Computed properties of HfZrN (Pm)

The starting structure is that of Hf2N (P4_2/mnm), with 1/2 of the Hf replaced by Zr in one ordered arrangement.

We optimised the atoms and lattice with plane-wave r2SCAN in VASP, keeping the symmetry. For comparison we relaxed it with PBEsol (VASP) and the machine-learned potential PET-OMat-S.

Computing times, on virtual CPUs of a shared Intel Xeon server
Method | k-points | One run
r2SCAN (VASP) | 6×10×3 | not given
r2SCAN (GPAW) | 6×10×3 | 19 min on 8 CPUs
PBEsol (VASP) | 6×10×3 | not given
LAK (VASP) | 6×10×3 | not given
PET-OMat-S | n/a | under 1 s on 1 CPU
One run is the wall time to compute the 12-atom cell from scratch, at fixed geometry with those k-points, plus any analysis of its bands, orbitals and charges, which differs between methods.

The density of states is a broadened average over interpolated bands, and can be 20% or more from the value at the Fermi level itself.

The crystal is monoclinic, Pm (No. 6), with a = 5.385 Å, b = 3.269 Å, c = 10.703 Å, β = 90.6°. Its sites are N 1a (0.999, 0, 0.0011), 1b (0.506, 1/2, 0.7519), 1a (0.999, 0, 0.4945), 1b (0.492, 1/2, 0.2525); Zr 1a (0.303, 0, 0.8549), 1a (0.705, 0, 0.6460), 1b (0.205, 1/2, 0.6027), 1a (0.696, 0, 0.1460); Hf 1b (0.802, 1/2, 0.8970), 1a (0.298, 0, 0.3526), 1b (0.799, 1/2, 0.3953), 1b (0.196, 1/2, 0.1055).

Property | r2SCAN | PBEsol | PET-OMat-S
Formation energy (eV/atom) | −1.418 | −1.405 | −1.305
Volume per atom (Å³) | 15.70 | 15.38 | 15.83
Bulk modulus (GPa) | n/a | n/a | 182
Density of states within 0.4 eV of E_F (states/eV per atom) | 0.41 | 0.47 | n/a

It has no band gap in r2SCAN, and the states at the Fermi level are mainly Zr d and Hf d.

At 0 K, PET-OMat-S finds no imaginary vibration in a supercell of 48 atoms.